Relaxed structures: Sc3In2N5

The amount of Ti in Sc3In2N5 was varied, by putting it in place of one Sc atom (site 1 of 2) in cells of 30 and 20 atoms. In each cell the atoms and the lattice relaxed.

Ti substituting for Sc (site 1 of 2) in Sc3In2N5 (R-3m), 11.1% Ti, relaxed in PBEsol (VASP):
{"group": "C2/m", "cell": {"a": 5.548, "b": 9.61, "c": 13.16, "beta": 98.08}, "sites": [["In", "4i", 0.2017, 0, 0.6049], ["In", "8j", 0.2016, 0.3333, 0.6049], ["N", "2d", 0, 0.5, 0.5], ["N", "4h", 0, 0.1667, 0.5], ["N", "4i", 0.0966, 0, 0.2898], ["N", "4i", 0.2087, 0.5, 0.0949], ["N", "8j", 0.0965, "1/3", 0.2897], ["N", "8j", 0.193, 0.1614, 0.0948], ["Sc", "4g", 0, 0.3333, 0], ["Sc", "4i", 0.1027, 0.5, 0.8054], ["Sc", "8j", 0.1013, 0.1661, 0.8054], ["Ti", "2a", 0, 0, 0]]}

Ti substituting for Sc (site 1 of 2) in Sc3In2N5 (R-3m), 16.7% Ti, spin-polarized, relaxed in PBEsol (VASP):
{"group": "R-3m", "cell": {"a": 3.196, "c": 78.089}, "sites": [["In", "6c", 0, 0, 0.1003], ["In", "6c", 0, 0, 0.3986], ["N", "6c", 0, 0, 0.0475], ["N", "6c", 0, 0, 0.1502], ["N", "6c", 0, 0, 0.2507], ["N", "6c", 0, 0, 0.3483], ["N", "6c", 0, 0, 0.4511], ["Sc", "3b", 0, 0, 0.5], ["Sc", "6c", 0, 0, 0.1996], ["Sc", "6c", 0, 0, 0.3017], ["Ti", "3a", 0, 0, 0]]}
